Computed properties of Ta3Si5Ge (C2)

Ta3Si5Ge was modelled from TaSi2 (P6222) by replacing 16.7% of the Si by Ge in an ordered pattern.

Method
We optimised the atoms and lattice with plane-wave PBEsol in VASP, keeping the symmetry. For comparison we relaxed it with the machine-learned potential MACE-MPA-0.

Computing times, on virtual CPUs of a shared server
Method | k-points | One run
PBEsol (VASP) | 7×7×5 | 4.2 min on 1 CPU
r2SCAN (VASP) | 7×7×5 | 4.4 min on 2 CPUs
MACE-MPA-0 | n/a | under 1 s on 1 CPU
One run is the wall time to compute the 9-atom cell from scratch, at fixed geometry with those k-points, plus any analysis of its bands, orbitals and charges, which differs between methods.

The density of states is a broadened average over interpolated bands, and can be 20% or more from the value at the Fermi level itself.

Properties
Formation energy (eV/atom): PBEsol gives −0.524, MACE-MPA-0 gives −0.429
Volume per atom (Å³): PBEsol gives 14.57, MACE-MPA-0 gives 14.71
Bulk modulus (GPa): MACE-MPA-0 gives 237
Density of states within 0.4 eV of E_F (states/eV per atom): PBEsol gives 0.30

It has no band gap in PBEsol, and the states at the Fermi level are mainly Ta d.

Stability
At 0 K, MACE-MPA-0 finds no imaginary vibration in a supercell of 72 atoms. Its PBEsol energy of mixing from TaSi2 and TaGe2 in the P6222 structure is +11 meV/atom.

Structure
data_Ta3Si5Ge
_symmetry_space_group_name_H-M 'C2'
_symmetry_Int_Tables_number 5
_cell_length_a 4.791
_cell_length_b 8.312
_cell_length_c 6.584
_cell_angle_alpha 90
_cell_angle_beta 90.1
_cell_angle_gamma 90
loop_
_atom_site_label
_atom_site_fract_x
_atom_site_fract_y
_atom_site_fract_z
Ge1 0 0.8378 0.5
Si1 0.258 0.4228 0.1629
Si2 0 0.1598 0.5
Si3 0.2392 0.0792 0.1677
Ta1 0.2525 0.7495 0.1637
Ta2 0 0.4994 0.5